Relaxed structures: Hf2SnSiO8

In Hf2SnSiO8, every Sn atom was replaced by Ti, Ge, Zr or Pb. Each began in the structure of Hf2SnSiO8, and the atoms and the lattice relaxed within its symmetry.

Hf2GeSiO8 (I-4m2), relaxed in PBE (VASP):
{"group": "I-4m2", "cell": {"a": 6.674, "c": 6.15}, "sites": [["Ge", "2c", 0, 0.5, 0.25], ["Hf", "2a", 0, 0, 0], ["Hf", "2d", 0, 0.5, 0.75], ["O", "8i", 0, 0.1832, 0.6796], ["O", "8i", 0, 0.3109, 0.0522], ["Si", "2b", 0, 0, 0.5]]}

Hf2ZrSiO8 (I-4m2), unstable to distortion according to a learned potential, relaxed in PBE (VASP):
{"group": "I-4m2", "cell": {"a": 6.756, "c": 6.443}, "sites": [["Hf", "2a", 0, 0, 0], ["Hf", "2d", 0, 0.5, 0.75], ["O", "8i", 0, 0.183, 0.6711], ["O", "8i", 0, 0.3028, 0.0314], ["Si", "2b", 0, 0, 0.5], ["Zr", "2c", 0, 0.5, 0.25]]}

Hf2GeSiO8 (I-4m2), held on the lattice of Hf2SnSiO8, relaxed in PBE (VASP):
{"group": "I-4m2", "cell": {"a": 6.747, "c": 6.417}, "sites": [["Ge", "2c", 0, 0.5, 0.25], ["Hf", "2a", 0, 0, 0], ["Hf", "2d", 0, 0.5, 0.75], ["O", "8i", 0, 0.1827, 0.6775], ["O", "8i", 0, 0.3116, 0.0537], ["Si", "2b", 0, 0, 0.5]]}
